Relaxed structures: Hf6Zr2CN7

One point defect at a time was put into Hf6Zr2CN7: Zr vacancy (next to 2 C and 4 N); Hf vacancy (site 1 of 4). The perfect cell has 32 atoms. Its lattice was held, and the atoms relaxed.

A neutral Zr vacancy (next to 2 C and 4 N) in Hf6Zr2CN7 (Pmmm), 32-atom cell, relaxed in r2SCAN:
{"group": "Fmmm", "cell": {"a": 9.111, "b": 9.114, "c": 18.228}, "sites": [["C", "8g", 0.2478, 0, 0.5], ["Hf", "8e", 0.25, 0.25, 0], ["Hf", "8i", 0, 0, 0.2532], ["Hf", "16m", 0, 0.2448, 0.1198], ["Hf", "16n", 0.2458, 0, 0.1198], ["N", "8c", 0, 0.25, 0.25], ["N", "8d", 0.25, 0, 0.25], ["N", "8h", 0, 0.2452, 0.5], ["N", "8i", 0, 0, 0.1332], ["N", "8i", 0, 0, 0.3742], ["N", "16j", 0.25, 0.25, 0.1242], ["Zr", "4b", 0, 0, 0.5], ["Zr", "8f", 0.25, 0.25, 0.25]]}

A neutral Zr vacancy (next to 2 C and 4 N) in Hf6Zr2CN7 (Pmmm), 32-atom cell, relaxed in PBEsol:
{"group": "Fmmm", "cell": {"a": 9.059, "b": 9.06, "c": 18.111}, "sites": [["C", "8g", 0.2481, 0, 0.5], ["Hf", "8e", 0.25, 0.25, 0], ["Hf", "8i", 0, 0, 0.2532], ["Hf", "16m", 0, 0.245, 0.1204], ["Hf", "16n", 0.2459, 0, 0.1207], ["N", "8c", 0, 0.25, 0.25], ["N", "8d", 0.25, 0, 0.25], ["N", "8h", 0, 0.2459, 0.5], ["N", "8i", 0, 0, 0.1323], ["N", "8i", 0, 0, 0.3747], ["N", "16j", 0.25, 0.25, 0.1242], ["Zr", "4b", 0, 0, 0.5], ["Zr", "8f", 0.25, 0.25, 0.25]]}

A neutral Hf vacancy (site 1 of 4) in Hf6Zr2CN7 (Pmmm), 32-atom cell, relaxed in r2SCAN:
{"group": "Fmmm", "cell": {"a": 9.111, "b": 9.114, "c": 18.228}, "sites": [["C", "8d", 0.25, 0, 0.25], ["Hf", "4b", 0, 0, 0.5], ["Hf", "8f", 0.25, 0.25, 0.25], ["Hf", "16m", 0, 0.2441, 0.1206], ["Hf", "16n", 0.2437, 0, 0.1234], ["N", "8c", 0, 0.25, 0.25], ["N", "8g", 0.2389, 0, 0.5], ["N", "8h", 0, 0.2412, 0.5], ["N", "8i", 0, 0, 0.1273], ["N", "8i", 0, 0, 0.3787], ["N", "16j", 0.25, 0.25, 0.1254], ["Zr", "8e", 0.25, 0.25, 0], ["Zr", "8i", 0, 0, 0.2531]]}

A neutral Hf vacancy (site 1 of 4) in Hf6Zr2CN7 (Pmmm), 32-atom cell, relaxed in PBEsol:
{"group": "Fmmm", "cell": {"a": 9.059, "b": 9.06, "c": 18.111}, "sites": [["C", "8d", 0.25, 0, 0.25], ["Hf", "4b", 0, 0, 0.5], ["Hf", "8f", 0.25, 0.25, 0.25], ["Hf", "16m", 0, 0.2448, 0.1212], ["Hf", "16n", 0.2441, 0, 0.1231], ["N", "8c", 0, 0.25, 0.25], ["N", "8g", 0.2403, 0, 0.5], ["N", "8h", 0, 0.2423, 0.5], ["N", "8i", 0, 0, 0.1271], ["N", "8i", 0, 0, 0.3784], ["N", "16j", 0.25, 0.25, 0.1252], ["Zr", "8e", 0.25, 0.25, 0], ["Zr", "8i", 0, 0, 0.253]]}
